Relaxed structures: BaTiO3

Biaxial strain was applied to BaTiO3 in the (100) plane. Positive strain is tensile. The atoms and the rest of the lattice relaxed, so that the only stress is the imposed one.

BaTiO3 (P4mm), +0.8% biaxial strain in the (100) plane, relaxed in PBEsol:
{"group": "Pmm2", "cell": {"a": 3.934, "b": 3.987, "c": 4.077}, "sites": [["Ba", "1d", 0.5, 0.5, 0.5845], ["O", "1a", 0, 0, 0.5496], ["O", "1b", 0, 0.5, 0.0643], ["O", "1c", 0.5, 0, 0.061], ["Ti", "1a", 0, 0, 0.1006]]}

BaTiO3 (P4mm), +1.6% biaxial strain in the (100) plane, relaxed in PBEsol:
{"group": "Pmm2", "cell": {"a": 3.914, "b": 4.019, "c": 4.109}, "sites": [["Ba", "1d", 0.5, 0.5, 0.5867], ["O", "1a", 0, 0, 0.5466], ["O", "1b", 0, 0.5, 0.0653], ["O", "1c", 0.5, 0, 0.0582], ["Ti", "1a", 0, 0, 0.1032]]}

BaTiO3 (P4mm), +2.4% biaxial strain in the (100) plane, relaxed in PBEsol:
{"group": "Pmm2", "cell": {"a": 3.893, "b": 4.05, "c": 4.141}, "sites": [["Ba", "1d", 0.5, 0.5, 0.5892], ["O", "1a", 0, 0, 0.5435], ["O", "1b", 0, 0.5, 0.0665], ["O", "1c", 0.5, 0, 0.0551], ["Ti", "1a", 0, 0, 0.1057]]}

BaTiO3 (P4mm), +2.4% biaxial strain in the (100) plane, other dimensions held, relaxed in PBEsol:
{"group": "Pmm2", "cell": {"a": 3.955, "b": 4.05, "c": 4.141}, "sites": [["Ba", "1d", 0.5, 0.5, 0.5893], ["O", "1a", 0, 0, 0.5426], ["O", "1b", 0, 0.5, 0.0644], ["O", "1c", 0.5, 0, 0.0582], ["Ti", "1a", 0, 0, 0.1056]]}
